Mn5Si (Cmmm)

This crystal was built from Co5Si (Cmmm) by replacing Co by Mn.

We optimised the atoms and lattice with plane-wave PBEsol in our DFT code, keeping the symmetry. For comparison we relaxed it with the machine-learned potential PET-OMat-S.

Computing times, on virtual CPUs of a shared AMD EPYC server
Method | k-points | One run
PBEsol (our DFT code) | 11×11×11 | 1.8 min on 1 CPU
MS-B86bl (VASP) | 11×11×11 | not given
PET-OMat-S | n/a | under 1 s on 1 CPU
PBEsol+DMFT (w2dynamics) | 10×10×10 | not given
One run is the wall time to compute the 6-atom cell from scratch, at fixed geometry with those k-points, plus any analysis of its bands, orbitals and charges, which differs between methods. DMFT's k-points and times are for primitive cells, which can have fewer atoms, and one run covers its bands and all the iterations of its loop.

The cell's proportions changed by 38% as it relaxed. The formation energy's elemental references include antiferromagnetic fcc Mn. The density of states is a broadened average over interpolated bands, and can be 20% or more from the value at the Fermi level itself. Bulk Mn5Si was computed with parallel spins. At its relaxed geometry under PBEsol, the lower of two antiparallel starts ends within 15 meV per magnetic atom, so the true order is left open.

The crystal is orthorhombic (Cmmm). Its primitive cell in fractional coordinates:
a, b, c = 4.661, 4.661, 3.873 Å; α, β, γ = 90°, 90°, 130.97°
Si 0.5 0.5 0.5
Mn 0 0 0
Mn 0.6684 0.3316 0
Mn 0.3316 0.6684 0
Mn 0.8319 0.1681 0.5
Mn 0.1681 0.8319 0.5

At 0 K, PBEsol finds no imaginary vibration at the zone centre.

Formation energy (eV/atom): PBEsol gives −0.238, PET-OMat-S gives −0.212
Spin moment per atom (μB): PBEsol gives 0.51
Volume per atom (Å³): PBEsol gives 10.59, PET-OMat-S gives 11.00
Bulk modulus (GPa): PBEsol gives 262, PET-OMat-S gives 179
Density of states at E_F (states/eV per atom): PBEsol gives 1.21
Shear modulus (GPa): PBEsol gives 92, PET-OMat-S gives 88
Debye temperature from elasticity (K): PBEsol gives 519, PET-OMat-S gives 509
Highest phonon at Γ (cm⁻¹): PBEsol gives 389, PET-OMat-S gives 368

It has no band gap in PBEsol, and the states at the Fermi level are mainly Mn d. r2SCAN in our DFT code has no result, as it relaxes the crystal to another structure. The hybrid HSE06 in our DFT code has no result, as its relaxation didn't settle in 14 steps. Dynamical mean-field theory (PBEsol+DMFT in w2dynamics; U = 6 eV and J = 0.76 eV on Mn d) describes the paramagnet at 600 K. Such results depend on U and J. The paramagnet is a bad metal, in which d electrons of Mn scatter too strongly to form quasiparticles, so it has no mass enhancement. It has unscreened d moments of up to 2.4 μB.